Relaxed structures: BaPbTi2O6

In BaPbTi2O6, every Ti atom was replaced by Zr or Sn. Each began in the structure of BaPbTi2O6, and the atoms and the lattice relaxed within its symmetry.

BaPbTi2O6 (Amm2), relaxed in revTPSS (VASP):
{"group": "Amm2", "cell": {"a": 3.966, "b": 7.943, "c": 8.079}, "sites": [["Ba", "2a", 0, 0, 0.4786], ["O", "2b", 0.5, 0, 0.24], ["O", "2b", 0.5, 0, 0.7404], ["O", "4d", 0, 0.2438, 0.7405], ["O", "4e", 0.5, 0.2494, 0.9892], ["Pb", "2a", 0, 0, 0.9525], ["Ti", "4e", 0.5, 0.2452, 0.2195]]}

BaPbZr2O6 (Amm2), relaxed in r2SCAN (VASP):
{"group": "Amm2", "cell": {"a": 4.18, "b": 8.399, "c": 8.416}, "sites": [["Ba", "2a", 0, 0, 0.4747], ["O", "2b", 0.5, 0, 0.2334], ["O", "2b", 0.5, 0, 0.7619], ["O", "4d", 0, 0.228, 0.7449], ["O", "4e", 0.5, 0.2287, 0.4856], ["Pb", "2a", 0, 0, 0.9298], ["Zr", "4e", 0.5, 0.2448, 0.2245]]}

BaPbZr2O6 (Amm2), relaxed in revTPSS (VASP):
{"group": "Amm2", "cell": {"a": 4.183, "b": 8.409, "c": 8.421}, "sites": [["Ba", "2a", 0, 0, 0.4759], ["O", "2b", 0.5, 0, 0.2341], ["O", "2b", 0.5, 0, 0.7603], ["O", "4d", 0, 0.2286, 0.7444], ["O", "4e", 0.5, 0.2296, 0.4848], ["Pb", "2a", 0, 0, 0.9322], ["Zr", "4e", 0.5, 0.2449, 0.2244]]}

BaPbSn2O6 (Amm2), relaxed in PBEsol (VASP):
{"group": "Amm2", "cell": {"a": 4.14, "b": 8.241, "c": 8.158}, "sites": [["Ba", "2a", 0, 0, 0.4743], ["O", "2b", 0.5, 0, 0.2159], ["O", "2b", 0.5, 0, 0.7663], ["O", "4d", 0, 0.2287, 0.7436], ["O", "4e", 0.5, 0.2206, 0.4818], ["Pb", "2a", 0, 0, 0.9455], ["Sn", "4e", 0.5, 0.247, 0.2285]]}

BaPbSn2O6 (Amm2), relaxed in revTPSS (VASP):
{"group": "Amm2", "cell": {"a": 4.161, "b": 8.297, "c": 8.226}, "sites": [["Ba", "2a", 0, 0, 0.4754], ["O", "2b", 0.5, 0, 0.2179], ["O", "2b", 0.5, 0, 0.7631], ["O", "4d", 0, 0.2295, 0.743], ["O", "4e", 0.5, 0.2241, 0.4815], ["Pb", "2a", 0, 0, 0.9471], ["Sn", "4e", 0.5, 0.2472, 0.2286]]}

BaPbZr2O6 (Amm2), held on the lattice of BaPbTi2O6, relaxed in r2SCAN (VASP):
{"group": "Amm2", "cell": {"a": 3.933, "b": 7.89, "c": 8.326}, "sites": [["Ba", "2a", 0, 0, 0.4814], ["O", "2b", 0.5, 0, 0.2778], ["O", "2b", 0.5, 0, 0.7156], ["O", "4d", 0, 0.2337, 0.7506], ["O", "4e", 0.5, 0.2248, 0.9788], ["Pb", "2a", 0, 0, 0.9431], ["Zr", "4e", 0.5, 0.2422, 0.2165]]}

BaPbZr2O6 (Amm2), held on the lattice of BaPbTi2O6, relaxed in PBEsol (VASP):
{"group": "Amm2", "cell": {"a": 3.92, "b": 7.857, "c": 8.181}, "sites": [["Ba", "2a", 0, 0, 0.4823], ["O", "2b", 0.5, 0, 0.2827], ["O", "2b", 0.5, 0, 0.7051], ["O", "4d", 0, 0.2342, 0.7512], ["O", "4e", 0.5, 0.2171, 0.9774], ["Pb", "2a", 0, 0, 0.9476], ["Zr", "4e", 0.5, 0.2424, 0.2175]]}

BaPbZr2O6 (Amm2), held on the lattice of BaPbTi2O6, relaxed in revTPSS (VASP):
{"group": "Amm2", "cell": {"a": 3.966, "b": 7.941, "c": 8.078}, "sites": [["Ba", "2a", 0, 0, 0.4827], ["O", "2b", 0.5, 0, 0.2802], ["O", "2b", 0.5, 0, 0.701], ["O", "4d", 0, 0.2346, 0.7483], ["O", "4e", 0.5, 0.2126, 0.9776], ["Pb", "2a", 0, 0, 0.953], ["Zr", "4e", 0.5, 0.2438, 0.2205]]}
